Relaxed structures: Ga2Al3AsSb4

In Ga2Al3AsSb4, one Al atom in 12 (site 2 of 3) was replaced by Mg, Zn or Pb. All runs used one cell of 40 atoms, in which the atoms and the lattice relaxed.

Ga2Al3AsSb4 (P1), relaxed in SG4 (VASP):
40
Lattice="1.6395 8.5397 -5.7997 -1.6397 8.538 5.7972 11.1016 -2.1348 0.01" pbc="T T T"
Al 1.787 8.539 -5.709
Sb 10.347 6.405 -4.895
Al 5.584 8.54 -4.636
As 3.286 8.539 -3.754
Ga 9.85 4.271 -3.441
Ga 9.85 8.54 -3.442
Sb 7.345 4.27 -2.631
Sb 7.345 8.54 -2.631
Ga 2.906 6.405 -2.463
Ga 2.906 10.674 -2.464
Sb 0.468 2.133 -1.448
Sb 0.468 6.403 -1.448
Sb 0.468 10.672 -1.449
Al 6.989 2.136 -1.115
Al 6.989 6.405 -1.115
Al 6.989 10.675 -1.116
Sb 4.453 2.135 -0.319
Sb 4.453 6.404 -0.32
Sb 4.453 10.673 -0.321
Sb 4.453 14.943 -0.321
Al 0.147 4.268 0.09
Al 0.147 8.538 0.089
Al 0.147 12.807 0.088
Sb 8.707 2.135 0.904
Sb 8.707 6.404 0.904
Sb 8.707 10.673 0.903
Al 3.945 4.27 1.163
Al 3.945 8.539 1.163
Al 3.945 12.808 1.162
As 1.646 4.269 2.045
As 1.646 8.538 2.044
As 1.646 12.807 2.044
Ga 8.21 4.27 2.357
Ga 8.21 8.539 2.356
Sb 5.706 4.27 3.168
Sb 5.706 8.539 3.167
Ga 1.266 6.404 3.335
Ga 1.266 10.673 3.334
Sb -1.172 6.402 4.35
Al 5.349 6.405 4.683

Ga2Al3AsSb4 (started in P1), relaxed in HSE06 (our DFT code):
{"group": "Cm", "cell": {"a": 22.285, "b": 4.29, "c": 6.058, "beta": 105.75}, "sites": [["Al", "2a", 0.0072, 0, 0.0147], ["Al", "2a", 0.1929, 0, 0.2002], ["Al", "2a", 0.3004, 0.5, 0.806], ["As", "2a", 0.1001, 0, 0.35], ["Ga", "2a", 0.0997, 0.5, 0.5759], ["Ga", "2a", 0.3998, 0, 0.4055], ["Sb", "2a", 0.0027, 0.5, 0.7514], ["Sb", "2a", 0.1968, 0.5, 0.9455], ["Sb", "2a", 0.2973, 0, 0.5467], ["Sb", "2a", 0.4031, 0.5, 0.1541]]}

Mg substituting for Al (site 2 of 3) in Ga2Al3AsSb4 (P1), 1 in 12, relaxed in r2SCAN (our DFT code):
40
Lattice="1.6579 8.5635 -5.8518 -1.6573 8.5626 5.8508 11.188 -2.1403 -0.0001" pbc="T T T"
Al 1.803 8.567 -5.746
Sb 10.432 6.407 -4.931
Al 5.639 8.565 -4.675
As 3.323 8.563 -3.794
Ga 9.948 4.26 -3.466
Ga 9.938 8.562 -3.469
Sb 7.424 4.255 -2.684
Sb 7.417 8.563 -2.659
Ga 2.949 6.386 -2.504
Ga 2.957 10.738 -2.5
Sb 0.488 6.429 -1.461
Sb 0.491 10.689 -1.469
Sb 0.482 2.157 -1.427
Sb 0.455 14.975 -1.43
Al 7.023 6.393 -1.157
Al 7.064 2.133 -1.106
Al 7.042 10.73 -1.148
Sb 4.505 6.377 -0.387
Sb 4.518 10.747 -0.384
Sb 4.502 2.127 -0.332
Sb 4.492 15.001 -0.335
Al 0.131 4.305 0.096
Al 0.107 8.563 0.106
Al 0.125 12.816 0.086
Sb 8.771 2.164 0.932
Sb 8.735 6.436 0.883
Sb 8.761 10.682 0.898
Al 3.986 4.286 1.142
Al 3.987 12.84 1.138
Mg 3.949 8.562 1.191
As 1.662 4.312 2.035
As 1.66 12.813 2.025
As 1.546 8.563 2.086
Ga 8.28 4.312 2.393
Ga 8.286 8.558 2.418
Sb 5.759 4.308 3.175
Sb 5.805 8.565 3.246
Ga 1.238 6.445 3.374
Ga 1.255 10.685 3.374
Al 5.398 6.436 4.742

Mg substituting for Al (site 2 of 3) in Ga2Al3AsSb4 (P1), 1 in 12, relaxed in PBEsol (our DFT code):
40
Lattice="1.6533 8.531 -5.8343 -1.6529 8.5296 5.8325 11.1556 -2.1323 -0.0006" pbc="T T T"
Al 1.802 8.535 -5.729
Sb 10.407 6.381 -4.917
Al 5.622 8.533 -4.661
As 3.313 8.53 -3.774
Ga 9.919 4.242 -3.456
Ga 9.909 8.528 -3.461
Sb 7.403 4.236 -2.681
Sb 7.397 8.531 -2.654
Ga 2.94 6.361 -2.501
Ga 2.949 10.697 -2.496
Sb 0.489 6.406 -1.461
Sb 0.492 10.646 -1.47
Sb 0.48 2.151 -1.424
Sb 0.452 14.915 -1.426
Al 7.003 6.367 -1.155
Al 7.046 2.126 -1.099
Al 7.025 10.691 -1.145
Sb 4.49 6.356 -0.39
Sb 4.505 10.702 -0.386
Sb 4.489 2.119 -0.334
Sb 4.477 14.944 -0.337
Al 0.131 4.292 0.096
Al 0.108 8.531 0.104
Al 0.126 12.762 0.084
Sb 8.748 2.158 0.933
Sb 8.712 6.413 0.879
Sb 8.738 10.638 0.896
Al 3.973 4.27 1.136
Al 3.975 12.791 1.132
Mg 3.931 8.529 1.188
As 1.657 4.297 2.035
As 1.655 12.763 2.023
As 1.538 8.53 2.087
Ga 8.255 4.299 2.386
Ga 8.261 8.524 2.412
Sb 5.741 4.294 3.16
Sb 5.786 8.532 3.232
Ga 1.23 6.417 3.365
Ga 1.25 10.647 3.364
Al 5.382 6.411 4.731

Mg substituting for Al (site 2 of 3) in Ga2Al3AsSb4 (P1), 1 in 12, relaxed in SG4 (VASP):
40
Lattice="1.6518 8.5162 -5.8277 -1.6512 8.5147 5.8256 11.1418 -2.1284 -0.0013" pbc="T T T"
Al 1.808 8.52 -5.72
Sb 10.401 6.368 -4.912
Al 5.61 8.518 -4.655
As 3.309 8.515 -3.765
Ga 9.906 4.233 -3.454
Ga 9.896 8.513 -3.461
Sb 7.392 4.227 -2.683
Sb 7.387 8.516 -2.655
Ga 2.936 6.349 -2.504
Ga 2.947 10.68 -2.498
Sb 0.491 6.396 -1.462
Sb 0.495 10.626 -1.473
Sb 0.482 2.149 -1.421
Sb 0.452 14.888 -1.423
Al 6.996 6.355 -1.154
Al 7.039 2.124 -1.093
Al 7.02 10.673 -1.143
Sb 4.482 6.348 -0.393
Sb 4.499 10.68 -0.388
Sb 4.482 2.116 -0.335
Sb 4.469 14.918 -0.339
Al 0.135 4.287 0.099
Al 0.113 8.517 0.104
Al 0.13 12.736 0.086
Sb 8.742 2.158 0.934
Sb 8.705 6.404 0.876
Sb 8.732 10.617 0.895
Al 3.963 4.264 1.134
Al 3.965 12.766 1.13
Mg 3.913 8.514 1.189
As 1.655 4.291 2.036
As 1.653 12.739 2.023
As 1.528 8.515 2.092
Ga 8.244 4.296 2.384
Ga 8.25 8.508 2.412
Sb 5.732 4.288 3.153
Sb 5.775 8.518 3.224
Ga 1.227 6.403 3.36
Ga 1.249 10.632 3.359
Al 5.376 6.399 4.729

Mg substituting for Al (site 2 of 3) in Ga2Al3AsSb4 (P1), 1 in 12, relaxed in HSE06 (our DFT code):
40
Lattice="1.6579 8.5683 -5.8535 -1.6541 8.5681 5.8541 11.1848 -2.1396 0.002" pbc="T T T"
Al 1.8 8.572 -5.75
Sb 10.43 6.413 -4.933
Al 5.643 8.571 -4.676
As 3.322 8.569 -3.798
Ga 9.943 4.265 -3.466
Ga 9.936 8.569 -3.468
Sb 7.417 4.258 -2.681
Sb 7.41 8.57 -2.658
Ga 2.949 6.394 -2.502
Ga 2.958 10.741 -2.497
Sb 0.486 6.434 -1.46
Sb 0.49 10.696 -1.465
Sb 0.481 2.159 -1.427
Sb 0.457 14.985 -1.428
Al 7.025 6.401 -1.158
Al 7.064 2.137 -1.105
Al 7.046 10.736 -1.149
Sb 4.509 6.376 -0.386
Sb 4.524 10.759 -0.382
Sb 4.506 2.129 -0.329
Sb 4.498 15.011 -0.33
Al 0.129 4.308 0.095
Al 0.104 8.569 0.107
Al 0.126 12.825 0.087
Sb 8.77 2.166 0.932
Sb 8.731 6.441 0.884
Sb 8.761 10.692 0.899
Al 3.99 4.287 1.146
Al 3.992 12.85 1.144
Mg 3.953 8.568 1.193
As 1.662 4.313 2.034
As 1.662 12.823 2.026
As 1.544 8.568 2.085
Ga 8.28 4.315 2.395
Ga 8.285 8.565 2.422
Sb 5.755 4.313 3.18
Sb 5.801 8.572 3.254
Ga 1.244 6.445 3.38
Ga 1.262 10.693 3.38
Al 5.401 6.438 4.746

Zn substituting for Al (site 2 of 3) in Ga2Al3AsSb4 (P1), 1 in 12, relaxed in r2SCAN (our DFT code):
40
Lattice="1.6509 8.5417 -5.8324 -1.6509 8.5406 5.8308 11.1482 -2.1353 0.0016" pbc="T T T"
Al 1.794 8.544 -5.735
Sb 10.387 6.402 -4.93
Al 5.617 8.543 -4.661
As 3.307 8.541 -3.778
Ga 9.9 4.262 -3.455
Ga 9.901 8.542 -3.454
Sb 7.383 4.26 -2.658
Sb 7.385 8.541 -2.646
Ga 2.948 6.39 -2.464
Ga 2.951 10.693 -2.464
Sb 0.483 6.411 -1.455
Sb 0.485 10.668 -1.455
Sb 0.476 2.139 -1.447
Sb 0.471 14.943 -1.447
Al 7.022 2.112 -1.13
Al 6.989 6.394 -1.124
Al 6.994 10.687 -1.121
Sb 4.477 2.134 -0.332
Sb 4.472 6.441 -0.311
Sb 4.475 10.64 -0.31
Sb 4.475 14.95 -0.334
Al 0.14 4.278 0.093
Al 0.139 8.54 0.11
Al 0.136 12.802 0.091
Sb 8.736 2.142 0.905
Sb 8.725 6.415 0.893
Sb 8.731 10.663 0.898
Al 3.969 4.29 1.147
Al 3.969 12.793 1.145
Zn 3.955 8.541 1.168
As 1.658 4.286 2.043
As 1.666 8.541 2.033
As 1.657 12.796 2.039
Ga 8.244 4.283 2.378
Ga 8.222 8.538 2.4
Sb 5.704 8.542 3.143
Sb 5.728 4.281 3.176
Ga 1.265 6.44 3.34
Ga 1.268 10.644 3.339
Al 5.37 6.432 4.7

Zn substituting for Al (site 2 of 3) in Ga2Al3AsSb4 (P1), 1 in 12, relaxed in PBEsol (our DFT code):
40
Lattice="1.6456 8.5095 -5.8137 -1.6459 8.5078 5.8112 11.1138 -2.1274 0.0017" pbc="T T T"
Al 1.792 8.511 -5.716
Sb 10.358 6.377 -4.913
Al 5.598 8.511 -4.646
As 3.296 8.508 -3.757
Ga 9.867 4.244 -3.445
Ga 9.869 8.51 -3.443
Sb 7.359 4.243 -2.652
Sb 7.362 8.509 -2.639
Ga 2.94 6.365 -2.456
Ga 2.943 10.653 -2.456
Sb 0.482 6.387 -1.455
Sb 0.486 10.627 -1.454
Sb 0.475 2.131 -1.446
Sb 0.469 14.886 -1.446
Al 7.002 2.101 -1.125
Al 6.966 6.369 -1.118
Al 6.971 10.648 -1.115
Sb 4.461 2.126 -0.335
Sb 4.454 6.426 -0.306
Sb 4.458 10.59 -0.305
Sb 4.459 14.893 -0.337
Al 0.143 4.262 0.092
Al 0.141 8.507 0.109
Al 0.139 12.752 0.09
Sb 8.712 2.134 0.903
Sb 8.701 6.392 0.89
Sb 8.707 10.62 0.895
Al 3.956 4.274 1.14
Al 3.956 12.744 1.138
Zn 3.939 8.508 1.163
As 1.653 4.27 2.044
As 1.67 8.508 2.028
As 1.652 12.747 2.04
Ga 8.216 4.268 2.37
Ga 8.192 8.505 2.393
Sb 5.678 8.509 3.12
Sb 5.708 4.265 3.163
Ga 1.26 6.416 3.327
Ga 1.262 10.603 3.325
Al 5.354 6.411 4.686

Zn substituting for Al (site 2 of 3) in Ga2Al3AsSb4 (P1), 1 in 12, relaxed in SG4 (VASP):
40
Lattice="1.6439 8.4952 -5.8069 -1.6443 8.4934 5.8041 11.1001 -2.1238 0.0011" pbc="T T T"
Al 1.797 8.497 -5.706
Sb 10.352 6.366 -4.907
Al 5.586 8.496 -4.641
As 3.291 8.494 -3.747
Ga 9.854 4.236 -3.443
Ga 9.856 8.496 -3.44
Sb 7.348 4.234 -2.654
Sb 7.352 8.495 -2.639
Ga 2.937 6.353 -2.457
Ga 2.941 10.636 -2.457
Sb 0.483 6.377 -1.456
Sb 0.488 10.607 -1.456
Sb 0.476 2.128 -1.444
Sb 0.469 14.86 -1.445
Al 6.996 2.097 -1.12
Al 6.958 6.356 -1.116
Al 6.965 10.632 -1.112
Sb 4.454 2.121 -0.338
Sb 4.447 6.416 -0.308
Sb 4.451 10.57 -0.307
Sb 4.452 14.868 -0.339
Al 0.149 4.257 0.095
Al 0.144 8.493 0.111
Al 0.145 12.728 0.092
Sb 8.707 2.133 0.903
Sb 8.693 6.384 0.888
Sb 8.701 10.6 0.894
Al 3.945 4.266 1.137
Al 3.946 12.722 1.134
Zn 3.926 8.493 1.16
As 1.651 4.264 2.047
As 1.664 8.493 2.029
As 1.65 12.725 2.041
Ga 8.203 4.263 2.367
Ga 8.179 8.49 2.394
Sb 5.666 8.495 3.112
Sb 5.698 4.26 3.156
Ga 1.256 6.405 3.32
Ga 1.26 10.585 3.317
Al 5.349 6.401 4.684

Zn substituting for Al (site 2 of 3) in Ga2Al3AsSb4 (P1), 1 in 12, relaxed in HSE06 (our DFT code):
40
Lattice="1.6503 8.5541 -5.8333 -1.6497 8.5535 5.8326 11.1492 -2.138 0.0034" pbc="T T T"
Al 1.79 8.556 -5.737
Sb 10.387 6.412 -4.929
Al 5.621 8.555 -4.662
As 3.307 8.554 -3.782
Ga 9.9 4.268 -3.455
Ga 9.901 8.554 -3.454
Sb 7.379 4.264 -2.656
Sb 7.38 8.554 -2.644
Ga 2.948 6.4 -2.464
Ga 2.951 10.708 -2.464
Sb 0.48 6.422 -1.453
Sb 0.483 10.684 -1.453
Sb 0.477 2.144 -1.444
Sb 0.468 14.965 -1.443
Al 7.026 2.118 -1.128
Al 6.992 6.404 -1.129
Al 7 10.703 -1.125
Sb 4.482 2.135 -0.329
Sb 4.479 6.441 -0.315
Sb 4.484 10.666 -0.314
Sb 4.48 14.974 -0.329
Al 0.136 4.286 0.091
Al 0.131 8.554 0.109
Al 0.134 12.82 0.09
Sb 8.737 2.146 0.907
Sb 8.721 6.425 0.892
Sb 8.731 10.68 0.898
Al 3.974 4.293 1.147
Al 3.974 12.815 1.147
Zn 3.956 8.554 1.172
As 1.658 4.293 2.04
As 1.652 8.553 2.036
As 1.658 12.815 2.037
Ga 8.245 4.29 2.379
Ga 8.227 8.551 2.403
Sb 5.726 4.289 3.18
Sb 5.71 8.554 3.158
Ga 1.267 6.445 3.346
Ga 1.272 10.663 3.346
Al 5.374 6.437 4.704

Pb substituting for Al (site 2 of 3) in Ga2Al3AsSb4 (P1), 1 in 12, relaxed in r2SCAN (our DFT code):
40
Lattice="1.664 8.6413 -5.8606 -1.6566 8.6411 5.8625 11.2291 -2.1555 0.0063" pbc="T T T"
Al 1.803 8.641 -5.758
Sb 10.469 6.471 -4.928
Al 5.659 8.641 -4.685
As 3.333 8.637 -3.807
Ga 9.988 4.308 -3.478
Ga 9.976 8.642 -3.485
Sb 7.45 4.309 -2.675
Sb 7.442 8.644 -2.665
Ga 2.917 6.461 -2.547
Ga 2.924 10.819 -2.537
Sb 0.483 6.483 -1.457
Sb 0.479 10.792 -1.468
Sb 0.481 2.173 -1.419
Sb 0.455 15.114 -1.418
Al 7.104 6.469 -1.172
Al 7.125 10.819 -1.166
Al 7.078 2.213 -1.077
Sb 4.55 6.286 -0.466
Sb 4.568 10.998 -0.457
Sb 4.516 2.144 -0.316
Sb 4.507 15.144 -0.328
Al 0.121 4.344 0.089
Al 0.09 8.642 0.068
Al 0.125 12.935 0.079
Sb 8.802 2.186 0.947
Sb 8.777 6.492 0.904
Sb 8.803 10.79 0.913
Al 3.986 4.282 1.186
Pb 4.04 8.641 1.181
Al 3.993 13.008 1.183
As 1.651 4.344 2.035
As 1.658 12.943 2.026
As 1.442 8.638 2.13
Ga 8.323 4.348 2.398
Ga 8.378 8.643 2.397
Sb 5.787 4.34 3.189
Ga 1.233 6.458 3.399
Sb 5.946 8.649 3.419
Ga 1.261 10.828 3.405
Al 5.413 6.442 4.777

Pb substituting for Al (site 2 of 3) in Ga2Al3AsSb4 (P1), 1 in 12, relaxed in PBEsol (our DFT code):
40
Lattice="1.6578 8.6214 -5.8382 -1.649 8.6205 5.8393 11.1872 -2.1495 0.0077" pbc="T T T"
Al 1.799 8.621 -5.738
Sb 10.434 6.46 -4.908
Al 5.634 8.62 -4.67
As 3.317 8.617 -3.784
Ga 9.948 4.303 -3.465
Ga 9.936 8.622 -3.471
Sb 7.42 4.303 -2.662
Sb 7.411 8.625 -2.658
Ga 2.904 6.451 -2.543
Ga 2.909 10.79 -2.532
Sb 0.481 6.468 -1.453
Sb 0.475 10.768 -1.464
Sb 0.48 2.164 -1.419
Sb 0.458 15.081 -1.418
Al 7.085 6.46 -1.16
Al 7.102 10.79 -1.157
Al 7.047 2.214 -1.07
Sb 4.532 6.267 -0.462
Sb 4.548 10.978 -0.452
Sb 4.494 2.141 -0.314
Sb 4.488 15.105 -0.329
Al 0.125 4.33 0.085
Al 0.1 8.622 0.064
Al 0.13 12.908 0.077
Sb 8.773 2.176 0.943
Sb 8.755 6.477 0.909
Sb 8.775 10.768 0.914
Al 3.966 4.269 1.189
Pb 4.03 8.62 1.165
Al 3.975 12.984 1.186
As 1.641 4.329 2.038
As 1.649 12.918 2.029
As 1.452 8.616 2.125
Ga 8.294 4.334 2.388
Ga 8.344 8.624 2.386
Sb 5.766 4.327 3.177
Ga 1.235 6.44 3.378
Sb 5.914 8.629 3.401
Ga 1.263 10.805 3.384
Al 5.391 6.422 4.761

Pb substituting for Al (site 2 of 3) in Ga2Al3AsSb4 (P1), 1 in 12, relaxed in SG4 (VASP):
40
Lattice="1.6557 8.6095 -5.8271 -1.6459 8.609 5.8291 11.1704 -2.1459 0.0078" pbc="T T T"
Al 1.803 8.609 -5.724
Sb 10.424 6.451 -4.898
Al 5.62 8.608 -4.661
As 3.313 8.605 -3.771
Ga 9.932 4.297 -3.458
Ga 9.919 8.611 -3.465
Sb 7.407 4.299 -2.661
Sb 7.398 8.614 -2.655
Ga 2.898 6.441 -2.546
Ga 2.906 10.776 -2.533
Sb 0.482 6.46 -1.451
Sb 0.477 10.753 -1.464
Sb 0.481 2.16 -1.416
Sb 0.46 15.06 -1.413
Al 7.076 6.452 -1.154
Al 7.094 10.777 -1.152
Al 7.037 2.214 -1.064
Sb 4.522 6.257 -0.464
Sb 4.54 10.965 -0.452
Sb 4.485 2.139 -0.314
Sb 4.478 15.085 -0.33
Al 0.13 4.325 0.086
Al 0.107 8.611 0.065
Al 0.136 12.888 0.079
Sb 8.765 2.174 0.944
Sb 8.747 6.468 0.909
Sb 8.767 10.754 0.915
Al 3.954 4.264 1.188
Pb 4.021 8.609 1.162
Al 3.963 12.967 1.186
As 1.637 4.324 2.039
As 1.646 12.899 2.031
As 1.45 8.605 2.125
Ga 8.282 4.329 2.386
Ga 8.331 8.612 2.383
Sb 5.756 4.322 3.167
Ga 1.232 6.431 3.367
Sb 5.903 8.619 3.394
Ga 1.263 10.79 3.375
Al 5.382 6.412 4.755

Pb substituting for Al (site 2 of 3) in Ga2Al3AsSb4 (P1), 1 in 12, relaxed in HSE06 (our DFT code):
40
Lattice="1.66 8.6218 -5.8655 -1.6583 8.6237 5.8689 11.2255 -2.1546 0.007" pbc="T T T"
Al 1.798 8.626 -5.767
Sb 10.466 6.448 -4.934
Al 5.661 8.622 -4.687
As 3.331 8.623 -3.814
Ga 9.986 4.291 -3.478
Ga 9.965 8.618 -3.49
Sb 7.448 4.291 -2.683
Sb 7.432 8.624 -2.663
Ga 2.914 6.442 -2.542
Ga 2.926 10.798 -2.532
Sb 0.475 6.47 -1.454
Sb 0.475 10.766 -1.474
Sb 0.482 2.174 -1.42
Sb 0.446 15.082 -1.417
Al 7.089 6.445 -1.18
Al 7.114 10.798 -1.168
Al 7.086 2.204 -1.076
Sb 4.546 6.273 -0.471
Sb 4.562 10.962 -0.458
Sb 4.523 2.136 -0.315
Sb 4.506 15.111 -0.319
Al 0.115 4.336 0.091
Al 0.074 8.626 0.071
Al 0.116 12.902 0.074
Sb 8.757 6.474 0.896
Sb 8.795 10.765 0.908
Sb 8.8 2.186 0.952
Al 3.992 4.273 1.181
Pb 4.034 8.616 1.197
Al 3.994 12.97 1.178
As 1.653 4.338 2.032
As 1.652 12.908 2.02
As 1.422 8.626 2.133
Ga 8.318 4.341 2.405
Ga 8.372 8.621 2.402
Sb 5.781 4.335 3.193
Ga 1.231 6.45 3.415
Sb 5.948 8.629 3.434
Ga 1.261 10.803 3.42
Al 5.415 6.43 4.787
